Relaxed structures: Mg12Zn2In3Ga

Biaxial strain was applied to Mg12Zn2In3Ga in the (10-10) plane. Positive strain is tensile. The atoms and the rest of the lattice relaxed, so that the only stress is the imposed one.

Mg12Zn2In3Ga (P-6), +1% biaxial strain in the (10-10) plane, relaxed in r2SCAN:
{"group": "Pm", "cell": {"a": 8.007, "b": 6.809, "c": 8.007, "beta": 119.12}, "sites": [["Ga", "1b", 0.3343, 0.5, 0.6667], ["In", "1a", 0.3325, 0, 0.6651], ["In", "1a", 0.665, 0, 0.3332], ["In", "1b", 0.6669, 0.5, 0.334], ["Mg", "1a", 0.2507, 0, 0.248], ["Mg", "1a", 0.7505, 0, 0.0024], ["Mg", "1a", 0.9973, 0, 0.7482], ["Mg", "1b", 0.0066, 0.5, 0.7164], ["Mg", "1b", 0.2835, 0.5, 0.29], ["Mg", "1b", 0.7104, 0.5, 0.9934], ["Mg", "2c", 0.0056, 0.2543, 0.3732], ["Mg", "2c", 0.3668, 0.255, 0.9927], ["Mg", "2c", 0.6273, 0.2551, 0.634], ["Zn", "2c", 0.0015, 0.2857, 0.0014]]}

Mg12Zn2In3Ga (P-6), +1% biaxial strain in the (10-10) plane, relaxed in PBEsol:
{"group": "Pm", "cell": {"a": 8.003, "b": 6.789, "c": 8.003, "beta": 119.2}, "sites": [["Ga", "1a", 0.6668, 0, 0.3342], ["In", "1a", 0.3339, 0, 0.6669], ["In", "1b", 0.3332, 0.5, 0.6653], ["In", "1b", 0.6653, 0.5, 0.3326], ["Mg", "1a", 0.2902, 0, 0.2836], ["Mg", "1a", 0.7164, 0, 0.0065], ["Mg", "1a", 0.9934, 0, 0.7104], ["Mg", "1b", 0.0022, 0.5, 0.7497], ["Mg", "1b", 0.2493, 0.5, 0.252], ["Mg", "1b", 0.7474, 0.5, 0.9973], ["Mg", "2c", 0.3727, 0.2461, 0.0052], ["Mg", "2c", 0.6337, 0.2455, 0.6274], ["Mg", "2c", 0.9932, 0.2455, 0.3667], ["Zn", "2c", 0.0014, 0.215, 0.0014]]}

Mg12Zn2In3Ga (P-6), +1% biaxial strain in the (10-10) plane, relaxed in HSE06:
{"group": "Pm", "cell": {"a": 8.078, "b": 6.835, "c": 8.078, "beta": 119.19}, "sites": [["Ga", "1a", 0.6668, 0, 0.3344], ["In", "1a", 0.334, 0, 0.667], ["In", "1b", 0.3334, 0.5, 0.6652], ["In", "1b", 0.6653, 0.5, 0.3328], ["Mg", "1a", 0.2914, 0, 0.2847], ["Mg", "1a", 0.7153, 0, 0.0069], ["Mg", "1a", 0.9933, 0, 0.7089], ["Mg", "1b", 0.0019, 0.5, 0.7457], ["Mg", "1b", 0.2529, 0.5, 0.2553], ["Mg", "1b", 0.7437, 0.5, 0.9974], ["Mg", "2c", 0.3712, 0.2459, 0.0054], ["Mg", "2c", 0.6355, 0.2452, 0.6292], ["Mg", "2c", 0.9932, 0.2454, 0.3651], ["Zn", "2c", 0.0011, 0.2179, 0.0011]]}

Mg12Zn2In3Ga (P-6), +2% biaxial strain in the (10-10) plane, relaxed in r2SCAN:
{"group": "Pm", "cell": {"a": 7.981, "b": 6.877, "c": 7.982, "beta": 118.23}, "sites": [["Ga", "1b", 0.3352, 0.5, 0.6668], ["In", "1a", 0.3315, 0, 0.6632], ["In", "1a", 0.6633, 0, 0.3328], ["In", "1b", 0.6671, 0.5, 0.3347], ["Mg", "1a", 0.2485, 0, 0.2457], ["Mg", "1a", 0.7517, 0, 0.0022], ["Mg", "1a", 0.9971, 0, 0.7495], ["Mg", "1b", 0.0065, 0.5, 0.7171], ["Mg", "1b", 0.283, 0.5, 0.2897], ["Mg", "1b", 0.7116, 0.5, 0.9935], ["Mg", "2c", 0.0044, 0.2539, 0.3737], ["Mg", "2c", 0.3674, 0.2555, 0.9916], ["Mg", "2c", 0.6271, 0.2555, 0.6342], ["Zn", "2c", 0.0032, 0.2861, 0.0031]]}

Mg12Zn2In3Ga (P-6), +2% biaxial strain in the (10-10) plane, relaxed in PBEsol:
{"group": "Pm", "cell": {"a": 7.964, "b": 6.856, "c": 7.964, "beta": 118.21}, "sites": [["Ga", "1b", 0.3353, 0.5, 0.667], ["In", "1a", 0.3317, 0, 0.6634], ["In", "1a", 0.6636, 0, 0.333], ["In", "1b", 0.6671, 0.5, 0.3347], ["Mg", "1a", 0.2499, 0, 0.2471], ["Mg", "1a", 0.7506, 0, 0.002], ["Mg", "1a", 0.997, 0, 0.7484], ["Mg", "1b", 0.0063, 0.5, 0.717], ["Mg", "1b", 0.2828, 0.5, 0.2894], ["Mg", "1b", 0.7116, 0.5, 0.9932], ["Mg", "2c", 0.0041, 0.2533, 0.3734], ["Mg", "2c", 0.3675, 0.2548, 0.9922], ["Mg", "2c", 0.6273, 0.2549, 0.6338], ["Zn", "2c", 0.0032, 0.2851, 0.003]]}

Mg12Zn2In3Ga (P-6), +2% biaxial strain in the (10-10) plane, relaxed in HSE06:
{"group": "Pm", "cell": {"a": 8.048, "b": 6.902, "c": 8.05, "beta": 118.28}, "sites": [["Ga", "1b", 0.3356, 0.5, 0.6671], ["In", "1a", 0.332, 0, 0.6635], ["In", "1a", 0.6635, 0, 0.3333], ["In", "1b", 0.6674, 0.5, 0.3349], ["Mg", "1a", 0.2523, 0, 0.2498], ["Mg", "1a", 0.7474, 0, 0.0018], ["Mg", "1a", 0.9972, 0, 0.7456], ["Mg", "1b", 0.0071, 0.5, 0.7154], ["Mg", "1b", 0.2845, 0.5, 0.2912], ["Mg", "1b", 0.7096, 0.5, 0.9934], ["Mg", "2c", 0.0043, 0.2536, 0.3715], ["Mg", "2c", 0.3656, 0.255, 0.9923], ["Mg", "2c", 0.6293, 0.2554, 0.6359], ["Zn", "2c", 0.0025, 0.2837, 0.0024]]}

Mg12Zn2In3Ga (P-6), +3% biaxial strain in the (10-10) plane, relaxed in r2SCAN:
{"group": "Pm", "cell": {"a": 7.963, "b": 6.944, "c": 7.963, "beta": 117.39}, "sites": [["Ga", "1b", 0.3359, 0.5, 0.6671], ["In", "1a", 0.3306, 0, 0.6613], ["In", "1a", 0.6616, 0, 0.3323], ["In", "1b", 0.6673, 0.5, 0.3352], ["Mg", "1a", 0.2469, 0, 0.2438], ["Mg", "1a", 0.7527, 0, 0.002], ["Mg", "1a", 0.9969, 0, 0.7506], ["Mg", "1b", 0.0062, 0.5, 0.7178], ["Mg", "1b", 0.2826, 0.5, 0.2894], ["Mg", "1b", 0.713, 0.5, 0.9934], ["Mg", "2c", 0.0031, 0.2532, 0.3742], ["Mg", "2c", 0.3681, 0.2557, 0.9904], ["Mg", "2c", 0.6269, 0.2557, 0.6341], ["Zn", "2c", 0.0051, 0.2861, 0.0048]]}

Mg12Zn2In3Ga (P-6), +3% biaxial strain in the (10-10) plane, relaxed in PBEsol:
{"group": "Pm", "cell": {"a": 7.942, "b": 6.923, "c": 7.943, "beta": 117.34}, "sites": [["Ga", "1a", 0.6673, 0, 0.3361], ["In", "1a", 0.3352, 0, 0.6673], ["In", "1b", 0.3326, 0.5, 0.6621], ["In", "1b", 0.6618, 0.5, 0.3308], ["Mg", "1a", 0.2888, 0, 0.282], ["Mg", "1a", 0.718, 0, 0.0058], ["Mg", "1a", 0.993, 0, 0.7132], ["Mg", "1b", 0.0017, 0.5, 0.7512], ["Mg", "1b", 0.2456, 0.5, 0.2487], ["Mg", "1b", 0.7492, 0.5, 0.9967], ["Mg", "2c", 0.374, 0.2473, 0.0029], ["Mg", "2c", 0.6336, 0.245, 0.6268], ["Mg", "2c", 0.9911, 0.2449, 0.3683], ["Zn", "2c", 0.0048, 0.2156, 0.005]]}

Mg12Zn2In3Ga (P-6), +3% biaxial strain in the (10-10) plane, relaxed in HSE06:
{"group": "Pm", "cell": {"a": 8.031, "b": 6.97, "c": 8.033, "beta": 117.46}, "sites": [["Ga", "1b", 0.3366, 0.5, 0.6676], ["In", "1a", 0.3311, 0, 0.6619], ["In", "1a", 0.662, 0, 0.3328], ["In", "1b", 0.6678, 0.5, 0.3356], ["Mg", "1a", 0.2501, 0, 0.2473], ["Mg", "1a", 0.7492, 0, 0.0015], ["Mg", "1a", 0.9969, 0, 0.7474], ["Mg", "1b", 0.007, 0.5, 0.7157], ["Mg", "1b", 0.2844, 0.5, 0.2914], ["Mg", "1b", 0.7104, 0.5, 0.9932], ["Mg", "2c", 0.003, 0.2529, 0.3719], ["Mg", "2c", 0.3663, 0.2552, 0.9912], ["Mg", "2c", 0.6289, 0.2556, 0.6356], ["Zn", "2c", 0.0042, 0.285, 0.004]]}

Mg12Zn2In3Ga (P-6), +3% biaxial strain in the (10-10) plane, other dimensions held, relaxed in r2SCAN:
{"group": "Pm", "cell": {"a": 8.094, "b": 6.944, "c": 8.094, "beta": 118.52}, "sites": [["Ga", "1b", 0.3351, 0.5, 0.6669], ["In", "1a", 0.3317, 0, 0.6636], ["In", "1a", 0.6637, 0, 0.3328], ["In", "1b", 0.6671, 0.5, 0.3346], ["Mg", "1a", 0.2478, 0, 0.2449], ["Mg", "1a", 0.7531, 0, 0.0025], ["Mg", "1a", 0.9973, 0, 0.7507], ["Mg", "1b", 0.0067, 0.5, 0.7171], ["Mg", "1b", 0.2832, 0.5, 0.2898], ["Mg", "1b", 0.7116, 0.5, 0.9938], ["Mg", "2c", 0.0047, 0.254, 0.3731], ["Mg", "2c", 0.3668, 0.2553, 0.9917], ["Mg", "2c", 0.6272, 0.2553, 0.6343], ["Zn", "2c", 0.0028, 0.2869, 0.0026]]}

Mg12Zn2In3Ga (P-6), +3% biaxial strain in the (10-10) plane, other dimensions held, relaxed in PBEsol:
{"group": "Pm", "cell": {"a": 8.079, "b": 6.923, "c": 8.079, "beta": 118.52}, "sites": [["Ga", "1b", 0.335, 0.5, 0.667], ["In", "1a", 0.3319, 0, 0.6639], ["In", "1a", 0.6641, 0, 0.333], ["In", "1b", 0.6671, 0.5, 0.3345], ["Mg", "1a", 0.2494, 0, 0.2466], ["Mg", "1a", 0.7518, 0, 0.0022], ["Mg", "1a", 0.9972, 0, 0.7495], ["Mg", "1b", 0.0064, 0.5, 0.7173], ["Mg", "1b", 0.2829, 0.5, 0.2894], ["Mg", "1b", 0.7118, 0.5, 0.9936], ["Mg", "2c", 0.0043, 0.2535, 0.3728], ["Mg", "2c", 0.3669, 0.2548, 0.9923], ["Mg", "2c", 0.6272, 0.2547, 0.6338], ["Zn", "2c", 0.0028, 0.2856, 0.0027]]}

Mg12Zn2In3Ga (P-6), +3% biaxial strain in the (10-10) plane, other dimensions held, relaxed in HSE06:
{"group": "Pm", "cell": {"a": 8.157, "b": 6.97, "c": 8.157, "beta": 118.52}, "sites": [["Ga", "1a", 0.6672, 0, 0.3355], ["In", "1a", 0.3348, 0, 0.6673], ["In", "1b", 0.3332, 0.5, 0.6639], ["In", "1b", 0.6639, 0.5, 0.3321], ["Mg", "1a", 0.2916, 0, 0.2848], ["Mg", "1a", 0.7153, 0, 0.0072], ["Mg", "1a", 0.9935, 0, 0.7094], ["Mg", "1b", 0.002, 0.5, 0.7486], ["Mg", "1b", 0.2493, 0.5, 0.2519], ["Mg", "1b", 0.7465, 0.5, 0.9973], ["Mg", "2c", 0.3708, 0.2464, 0.0044], ["Mg", "2c", 0.636, 0.2449, 0.6295], ["Mg", "2c", 0.9923, 0.2452, 0.3649], ["Zn", "2c", 0.0022, 0.2155, 0.0023]]}
